Relaxed structures: Ca2MgPd4Sb3

In Ca2MgPd4Sb3, one Ca atom in 8 was replaced by Sr or Cd. All runs used one cell of 40 atoms, in which the atoms and the lattice relaxed.

Ca2MgPd4Sb3 (P-4m2), relaxed in r2SCAN:
{"group": "P-4m2", "cell": {"a": 4.418, "c": 11.164}, "sites": [["Ca", "2g", 0, 0.5, 0.263], ["Mg", "1a", 0, 0, 0], ["Pd", "1c", 0.5, 0.5, 0.5], ["Pd", "1d", 0, 0, 0.5], ["Pd", "2g", 0, 0.5, 0.8654], ["Sb", "1b", 0.5, 0.5, 0], ["Sb", "2g", 0, 0.5, 0.6349]]}

Ca2MgPd4Sb3 (P-4m2), relaxed in PBEsol:
{"group": "P-4m2", "cell": {"a": 4.37, "c": 11.154}, "sites": [["Ca", "2g", 0, 0.5, 0.2619], ["Mg", "1a", 0, 0, 0], ["Pd", "1c", 0.5, 0.5, 0.5], ["Pd", "1d", 0, 0, 0.5], ["Pd", "2g", 0, 0.5, 0.8639], ["Sb", "1b", 0.5, 0.5, 0], ["Sb", "2g", 0, 0.5, 0.6348]]}

Sr substituting for Ca in Ca2MgPd4Sb3 (P-4m2), 1 in 8, relaxed in r2SCAN:
40
Lattice="0 8.8969 0 -8.8957 0 0 4.4479 4.4485 11.0867" pbc="T T T"
Sb -6.651 2.224 0.006
Sb -2.245 2.224 0.006
Pd -6.649 4.468 1.478
Pd -2.247 4.468 1.478
Pd -6.649 8.877 1.478
Pd -2.247 8.877 1.478
Sr 0 2.224 2.842
Ca -4.448 2.224 2.933
Ca -4.448 6.673 2.914
Ca 0 6.673 2.949
Sb -6.653 4.467 4.065
Sb -2.243 4.467 4.065
Sb -6.653 8.879 4.065
Sb -2.243 8.879 4.065
Pd -6.653 2.224 5.537
Pd -2.243 2.224 5.537
Pd 0 4.469 5.535
Pd 0 8.877 5.535
Pd -4.448 4.469 5.571
Pd -6.654 6.673 5.574
Pd -2.242 6.673 5.574
Pd -4.448 8.877 5.571
Sb 0 6.673 7.032
Sb -4.448 11.121 7.027
Sb 0 11.121 6.998
Sb -4.448 6.673 7.089
Ca -2.216 4.441 8.157
Ca 2.216 4.441 8.157
Ca -2.216 8.904 8.157
Ca 2.216 8.904 8.157
Pd 0 6.673 9.6
Pd -4.448 11.121 9.596
Pd 0 11.121 9.577
Pd -4.448 6.673 9.666
Mg 0 4.446 11.068
Mg -4.448 8.925 11.083
Mg 0 8.9 11.068
Sb -2.219 11.121 11.067
Sb 2.219 11.121 11.067
Mg -4.448 13.317 11.083

Sr substituting for Ca in Ca2MgPd4Sb3 (P-4m2), 1 in 8, relaxed in PBEsol:
40
Lattice="0 8.8053 0 -8.8033 0 0 4.4016 4.4026 11.064" pbc="T T T"
Sb -6.583 2.201 0.011
Sb -2.22 2.201 0.011
Mg 0 4.428 0.002
Mg 0 8.78 0.002
Pd -6.577 4.424 1.49
Pd -2.226 4.424 1.49
Pd -6.577 8.784 1.49
Pd -2.226 8.784 1.49
Sr 0 2.201 2.829
Ca -4.402 2.201 2.914
Ca -4.402 6.604 2.901
Ca 0 6.604 2.93
Sb -6.586 4.419 4.057
Sb -2.217 4.419 4.057
Sb -6.586 8.789 4.057
Sb -2.217 8.789 4.057
Pd -6.582 2.201 5.523
Pd -2.222 2.201 5.523
Pd 0 4.424 5.523
Pd 0 8.784 5.523
Pd -4.402 4.423 5.559
Pd -6.585 6.604 5.562
Pd -2.218 6.604 5.562
Pd -4.402 8.785 5.559
Sb 0 6.604 7.02
Sb -4.402 11.007 7.014
Sb 0 11.007 6.976
Sb -4.402 6.604 7.073
Ca -2.194 4.395 8.151
Ca 2.194 4.395 8.151
Ca -2.194 8.813 8.151
Ca 2.194 8.813 8.151
Pd 0 11.007 9.537
Pd -4.402 6.604 9.631
Pd 0 6.604 9.57
Pd -4.402 11.007 9.566
Mg 0 4.397 11.042
Mg 0 8.811 11.042
Sb -2.193 11.007 11.043
Sb 2.193 11.007 11.043

Cd substituting for Ca in Ca2MgPd4Sb3 (P-4m2), 1 in 8, relaxed in r2SCAN:
40
Lattice="0 8.6442 0 -8.742 0 0 4.371 4.3221 11.4432" pbc="T T T"
Mg -4.371 4.298 0.086
Sb -6.571 6.483 0.112
Sb -2.171 6.483 0.112
Mg -4.371 8.668 0.086
Pd -6.64 4.203 1.606
Pd -2.102 4.203 1.606
Pd -6.64 8.763 1.606
Pd -2.102 8.763 1.606
Cd 0 2.161 2.443
Ca -4.371 2.161 3.003
Ca -4.371 6.483 3.013
Ca 0 6.483 2.978
Sb -6.583 4.261 4.192
Sb -2.159 4.261 4.192
Sb -6.583 8.706 4.192
Sb -2.159 8.706 4.192
Pd -6.579 6.483 5.638
Pd -2.163 6.483 5.638
Pd -4.371 4.249 5.698
Pd -4.371 8.718 5.698
Pd 0 4.261 5.765
Pd 0 8.705 5.765
Pd -2.179 10.805 5.865
Pd 2.179 10.805 5.865
Sb -4.371 6.483 7.155
Sb 0 6.483 7.202
Sb -4.371 10.805 7.37
Sb 0 10.805 7.413
Ca -2.191 4.346 8.477
Ca 2.191 4.346 8.477
Ca -2.191 8.621 8.477
Ca 2.191 8.621 8.477
Pd -4.371 6.483 9.753
Pd 0 6.483 9.77
Pd -4.371 10.805 9.94
Pd 0 10.805 9.995
Sb -2.161 6.483 11.283
Sb 2.161 6.483 11.283
Mg -4.371 4.361 11.416
Mg -4.371 8.605 11.416

Cd substituting for Ca in Ca2MgPd4Sb3 (P-4m2), 1 in 8, relaxed in PBEsol:
40
Lattice="0 8.5526 0 -8.6729 0 0 4.3365 4.2763 11.3984" pbc="T T T"
Mg -4.336 4.249 0.098
Sb -6.522 6.414 0.118
Sb -2.151 6.414 0.118
Mg -4.336 8.58 0.098
Pd -6.596 4.149 1.608
Pd -2.077 4.149 1.608
Pd -6.596 8.68 1.608
Pd -2.077 8.68 1.608
Cd 0 2.138 2.406
Ca -4.336 2.138 2.99
Ca -4.336 6.414 3.007
Ca 0 6.414 2.963
Sb -6.54 4.207 4.177
Sb -2.133 4.207 4.177
Sb -6.54 8.622 4.177
Sb -2.133 8.622 4.177
Pd -6.529 6.414 5.617
Pd -2.144 6.414 5.617
Pd -4.336 4.2 5.666
Pd 0 4.212 5.748
Pd -4.336 8.629 5.666
Pd 0 8.617 5.748
Pd -2.16 10.691 5.85
Pd 2.16 10.691 5.85
Sb -4.336 6.414 7.118
Sb 0 6.414 7.175
Sb -4.336 10.691 7.339
Sb 0 10.691 7.394
Ca -2.174 4.301 8.447
Ca 2.174 4.301 8.447
Ca -2.174 8.528 8.447
Ca 2.174 8.528 8.447
Pd -4.336 6.414 9.696
Pd 0 6.414 9.726
Pd -4.336 10.691 9.891
Pd 0 10.691 9.959
Sb -2.148 6.414 11.23
Sb 2.149 6.414 11.23
Mg -4.336 4.316 11.362
Mg -4.336 8.513 11.362
